Relaxed structures: Sn2Si3

The amount of P in Sn2Si3 was varied, by putting it in place of one Si atom (site 4 of 6) in cells of 30 and 10 atoms. In each cell the atoms and the lattice relaxed.

Sn2Si3 (R3m), relaxed in PBEsol (VASP):
{"group": "R3m", "cell": {"a": 4.127, "c": 51.327}, "sites": [["Si", "3a", 0, 0, 0.098], ["Si", "3a", 0, 0, 0.1436], ["Si", "3a", 0, 0, 0.3044], ["Si", "3a", 0, 0, 0.3502], ["Si", "3a", 0, 0, 0.696], ["Si", "3a", 0, 0, 0.9587], ["Sn", "3a", 0, 0, 0.4948], ["Sn", "3a", 0, 0, 0.5493], ["Sn", "3a", 0, 0, 0.7467], ["Sn", "3a", 0, 0, 0.9083]]}

Sn2Si3 (R3m), relaxed in r2SCAN (VASP):
{"group": "R3m", "cell": {"a": 4.148, "c": 51.525}, "sites": [["Si", "3a", 0, 0, 0.0417], ["Si", "3a", 0, 0, 0.3038], ["Si", "3a", 0, 0, 0.6499], ["Si", "3a", 0, 0, 0.6957], ["Si", "3a", 0, 0, 0.8563], ["Si", "3a", 0, 0, 0.9017], ["Sn", "3a", 0, 0, 0.0922], ["Sn", "3a", 0, 0, 0.2531], ["Sn", "3a", 0, 0, 0.4506], ["Sn", "3a", 0, 0, 0.5051]]}

P substituting for Si (site 4 of 6) in Sn2Si3 (R3m), 5.56% P, relaxed in PBEsol (VASP):
30
Lattice="6.1964 3.5723 -0.0013 -6.1966 3.5726 -0.001 -0.0002 -2.387 17.0415" pbc="T T T"
Si -4.123 2.375 0.869
Si 0 2.389 0.865
Si 4.123 2.375 0.869
Si 0 4.781 1.449
Si -2.049 1.181 1.451
Si 2.049 1.181 1.451
Sn -2.083 1.199 4.052
Sn 2.083 1.199 4.052
Sn 0 4.741 4.051
P 0 0 4.995
Si -2.065 3.573 5.049
Si 2.065 3.573 5.049
Si 0 -0.001 7.286
Si -2.066 3.571 7.372
Si 2.065 3.571 7.372
Sn -4.143 2.388 8.26
Sn 0 2.37 8.26
Sn 4.142 2.388 8.26
Sn -4.148 2.382 11.059
Sn 0 2.366 11.059
Sn 4.149 2.382 11.058
Sn -2.074 1.194 12.359
Sn 2.075 1.194 12.359
Sn 0 4.751 12.375
Si -2.068 1.185 14.948
Si 2.067 1.185 14.948
Si -0.001 4.753 14.967
Si 0 0 15.552
Si -2.072 3.563 15.556
Si 2.071 3.563 15.556

P substituting for Si (site 4 of 6) in Sn2Si3 (R3m), 5.56% P, relaxed in r2SCAN (VASP):
30
Lattice="6.2373 3.5992 -0.0015 -6.2374 3.5993 -0.0015 0.0002 -2.4067 17.058" pbc="T T T"
Si -4.152 2.395 0.862
Si 0 2.406 0.859
Si 4.152 2.395 0.862
Si -2.063 1.191 1.467
Si 2.063 1.191 1.467
Si 0 4.817 1.466
Sn -2.098 1.21 4.077
Sn 2.099 1.21 4.077
Sn 0 4.774 4.076
P 0 -0.001 5.015
Si -2.08 3.599 5.065
Si 2.08 3.599 5.065
Si 0 -0.002 7.308
Si -2.08 3.597 7.388
Si 2.08 3.597 7.388
Sn -4.168 2.403 8.28
Sn 0 2.388 8.28
Sn 4.168 2.403 8.28
Sn -4.171 2.398 11.088
Sn 0 2.383 11.087
Sn 4.172 2.398 11.088
Sn -2.086 1.198 12.332
Sn 2.086 1.198 12.332
Sn 0 4.786 12.342
Si -2.081 1.193 14.93
Si 2.082 1.193 14.93
Si 0 4.788 14.943
Si 0 -0.002 15.559
Si -2.084 3.589 15.562
Si 2.084 3.589 15.562

P substituting for Si (site 4 of 6) in Sn2Si3 (R3m), 16.7% P, relaxed in PBEsol (VASP):
10
Lattice="-4.1533 0.0003 -0.0001 2.0764 3.597 0.0001 -2.077 -1.1992 -16.8666" pbc="T T T"
Si -2.077 1.199 -15.97
Si -4.154 0 -15.429
Sn -4.153 0.001 -12.812
P 0 2.398 -11.885
Si 0 2.398 -9.622
Sn -2.077 1.199 -8.75
Sn -2.077 1.199 -5.942
Sn -4.154 0 -4.638
Si -4.153 0 -2.04
Si 0 2.398 -1.46

P substituting for Si (site 4 of 6) in Sn2Si3 (R3m), 16.7% P, relaxed in r2SCAN (VASP):
10
Lattice="-4.2029 0.003 -0.0001 2.0988 3.6414 0.0001 -2.1009 -1.213 -16.7451" pbc="T T T"
Si -2.104 1.215 -15.846
Si -4.206 0.001 -15.295
Sn -4.202 0.003 -12.677
P -0.003 2.428 -11.809
Si 0 2.429 -9.547
Sn -2.102 1.216 -8.687
Sn -2.101 1.217 -5.873
Sn -4.203 0.003 -4.662
Si -4.202 0.004 -2.057
Si -0.002 2.429 -1.46
